Relaxed structures: Nb2WMoSe8

Biaxial strain was applied to Nb2WMoSe8 in the (010) plane. Positive strain is tensile. Indices refer to the conventional cell of the ordered crystal (Imm2). On the hexagonal axes of the simpler crystal in which Mo and W aren't told apart, (010) is of the type {0001}. The atoms and the rest of the lattice relaxed, so that the only stress is the imposed one.

Nb2WMoSe8 (Imm2), -1.5% biaxial strain in the (010) plane, relaxed in PBE+D3(BJ) (VASP):
{"group": "Imm2", "cell": {"a": 3.299, "b": 25.4, "c": 5.714}, "sites": [["Mo", "2b", 0, 0.5, 0.6679], ["Nb", "4d", 0, 0.25, 0.3331], ["Se", "4d", 0, 0.0659, 0.3333], ["Se", "4d", 0, 0.182, 0.6662], ["Se", "4d", 0, 0.318, 0.6665], ["Se", "4d", 0, 0.4342, 0.334], ["W", "2a", 0, 0, 0.6659]]}

Nb2WMoSe8 (Imm2), -3% biaxial strain in the (010) plane, relaxed in PBE+D3(BJ) (VASP):
{"group": "Imm2", "cell": {"a": 3.249, "b": 25.559, "c": 5.627}, "sites": [["Mo", "2b", 0, 0.5, 0.6677], ["Nb", "4d", 0, 0.25, 0.3331], ["Se", "4d", 0, 0.0662, 0.333], ["Se", "4d", 0, 0.1816, 0.6663], ["Se", "4d", 0, 0.3184, 0.6666], ["Se", "4d", 0, 0.4339, 0.334], ["W", "2a", 0, 0, 0.6659]]}

Nb2WMoSe8 (Imm2), -4.5% biaxial strain in the (010) plane, relaxed in PBE+D3(BJ) (VASP):
{"group": "Imm2", "cell": {"a": 3.199, "b": 25.736, "c": 5.54}, "sites": [["Mo", "2b", 0, 0.5, 0.3325], ["Nb", "4d", 0, 0.2501, 0.6668], ["Se", "4d", 0, 0.0665, 0.6673], ["Se", "4d", 0, 0.1812, 0.3334], ["Se", "4d", 0, 0.3188, 0.3331], ["Se", "4d", 0, 0.4335, 0.666], ["W", "2a", 0, 0, 0.3342]]}

Nb2WMoSe8 (Imm2), -4.5% biaxial strain in the (010) plane, other dimensions held, relaxed in PBE+D3(BJ) (VASP):
{"group": "Imm2", "cell": {"a": 3.199, "b": 25.255, "c": 5.54}, "sites": [["Mo", "2b", 0, 0.5, 0.3325], ["Nb", "4d", 0, 0.2501, 0.6668], ["Se", "4d", 0, 0.0676, 0.6674], ["Se", "4d", 0, 0.1801, 0.3334], ["Se", "4d", 0, 0.3198, 0.333], ["Se", "4d", 0, 0.4325, 0.666], ["W", "2a", 0, 0, 0.3343]]}
